Relaxed structures: Hg2SSe

One point defect at a time was put into Hg2SSe: Hg-on-S antisite; Hg vacancy; Se vacancy. The perfect cell has 32 atoms. Its lattice was held, and the atoms relaxed.

A neutral Hg-on-S antisite in Hg2SSe (P-4m2), 32-atom cell, spin-polarized, relaxed in PBEsol (Quantum ESPRESSO):
{"group": "I-42m", "cell": {"a": 12.021, "c": 12.023}, "sites": [["Hg", "2b", 0, 0, 0.5], ["Hg", "8i", 0.1211, 0.1211, 0.1222], ["Hg", "8i", 0.1428, 0.1428, 0.6248], ["Hg", "16j", 0.1216, 0.3744, 0.8814], ["S", "2a", 0, 0, 0], ["S", "4c", 0, 0.5, 0], ["S", "8i", 0.2424, 0.2424, 0.9961], ["Se", "16j", 0.0015, 0.2507, 0.2527]]}

A neutral Hg vacancy in Hg2SSe (P-4m2), 32-atom cell, relaxed in PBEsol (Quantum ESPRESSO):
{"group": "Fmm2", "cell": {"a": 17.001, "b": 17.001, "c": 12.023}, "sites": [["Hg", "4a", 0, 0, 0.7542], ["Hg", "8b", 0.25, 0.25, 0.257], ["Hg", "8c", 0, 0.2414, 0.2479], ["Hg", "8d", 0.2481, 0, 0.2618], ["Hg", "16e", 0.1177, 0.1261, 0.9997], ["Hg", "16e", 0.1253, 0.1194, 0.488], ["S", "8d", 0.1205, 0, 0.3661], ["S", "8d", 0.1245, 0, 0.8757], ["S", "16e", 0.1238, 0.2497, 0.8759], ["Se", "8c", 0, 0.1085, 0.1377], ["Se", "8c", 0, 0.1274, 0.6239], ["Se", "16e", 0.25, 0.1245, 0.6237]]}

A neutral Se vacancy in Hg2SSe (P-4m2), 32-atom cell, relaxed in PBEsol (Quantum ESPRESSO):
{"group": "C2", "cell": {"a": 17.002, "b": 12.021, "c": 12.021, "beta": 135.0}, "sites": [["Hg", "4c", 0.0823, 0.1443, 0.1622], ["Hg", "4c", 0.116, 0.1233, 0.7388], ["Hg", "4c", 0.1262, 0.6152, 0.7414], ["Hg", "4c", 0.1323, 0.8694, 0.0041], ["Hg", "4c", 0.1339, 0.8688, 0.4978], ["Hg", "4c", 0.1349, 0.6286, 0.2675], ["Hg", "4c", 0.1485, 0.372, 0.5204], ["Hg", "4c", 0.1624, 0.3961, 0.0163], ["S", "4c", 0.2336, 0.2364, 0.4676], ["S", "4c", 0.242, 0.999, 0.2437], ["S", "4c", 0.2444, 0.0022, 0.7406], ["S", "4c", 0.2499, 0.7396, 0.9983], ["Se", "2a", 0, 0.7452, 0], ["Se", "2b", 0, 0.2606, 0.5], ["Se", "2b", 0, 0.7527, 0.5], ["Se", "4c", 0.0022, 0.4942, 0.2519], ["Se", "4c", 0.0044, 0.9995, 0.2477]]}
